Relaxed structures: RuGe

Biaxial strain was applied to RuGe in the (111) plane. Positive strain is tensile. The atoms and the rest of the lattice relaxed, so that the only stress is the imposed one.

RuGe (P213), -2% biaxial strain in the (111) plane, relaxed in PBE (GPAW):
{"group": "R3", "cell": {"a": 6.775, "c": 8.581}, "sites": [["Ge", "3a", 0, 0, 0.0877], ["Ge", "9b", 0.109, 0.7162, 0.3054], ["Ru", "3a", 0, 0, 0.3788], ["Ru", "9b", 0.0082, 0.2541, 0.8724]]}

RuGe (P213), -1% biaxial strain in the (111) plane, relaxed in PBE (GPAW):
{"group": "R3", "cell": {"a": 6.844, "c": 8.522}, "sites": [["Ge", "3a", 0, 0, 0.0871], ["Ge", "9b", 0.109, 0.7172, 0.305], ["Ru", "3a", 0, 0, 0.3784], ["Ru", "9b", 0.0061, 0.253, 0.8732]]}

RuGe (P213), +1% biaxial strain in the (111) plane, relaxed in PBE (GPAW):
{"group": "R3", "cell": {"a": 6.982, "c": 8.417}, "sites": [["Ge", "3a", 0, 0, 0.9143], ["Ge", "9b", 0.0524, 0.7759, 0.3626], ["Ru", "3a", 0, 0, 0.6222], ["Ru", "9b", 0.0844, 0.4157, 0.7919]]}

RuGe (P213), +2% biaxial strain in the (111) plane, relaxed in PBE (GPAW):
{"group": "R3", "cell": {"a": 7.051, "c": 8.37}, "sites": [["Ge", "3a", 0, 0, 0.9151], ["Ge", "9b", 0.0533, 0.776, 0.363], ["Ru", "3a", 0, 0, 0.6223], ["Ru", "9b", 0.0834, 0.4166, 0.7912]]}

RuGe (P213), +2% biaxial strain in the (111) plane, other dimensions held, relaxed in PBE (GPAW):
{"group": "R3", "cell": {"a": 7.051, "c": 8.467}, "sites": [["Ge", "3a", 0, 0, 0.9155], ["Ge", "9b", 0.0539, 0.7765, 0.3623], ["Ru", "3a", 0, 0, 0.6243], ["Ru", "9b", 0.0013, 0.2507, 0.1244]]}
